Relaxed structures: Hf3ZrO8

One point defect at a time was put into Hf3ZrO8: O vacancy (next to 1 Hf and 1 Zr); Zr-on-Hf antisite (site 1 of 2). The perfect cell has 24 atoms. Its lattice was held, and the atoms relaxed.

A neutral Zr-on-Hf antisite (site 1 of 2) in Hf3ZrO8 (I-42m), 24-atom cell, relaxed in PBE (VASP):
24
Lattice="5.2418 -2.5436 -2.5436 -5.2418 -2.5436 -2.5436 0 5.0872 -5.0872" pbc="T T T"
Hf -2.613 0 -7.631
O -1.606 -1.272 -6.36
O 1.024 -1.287 -6.36
O -3.644 1.262 -6.366
O -1.022 1.273 -6.374
O 1.598 1.281 -6.352
O 4.22 1.27 -6.344
Hf 2.613 -2.544 -5.087
Zr 0 -0.002 -5.084
Zr -2.621 2.544 -5.087
O -1.606 -3.815 -3.815
O 1.024 -3.8 -3.814
O -3.638 -1.271 -3.815
O -1.028 -1.287 -3.814
O 1.604 -1.273 -3.816
O 4.213 -1.257 -3.817
O -1.596 1.265 -3.806
O 1.026 1.272 -3.8
Hf 0 -2.54 -2.545
Hf 2.621 0 -2.544
Hf 0 2.54 -2.542
O -1.596 -1.265 -1.281
O 1.026 -1.272 -1.288
Zr 0 0.002 -0.003
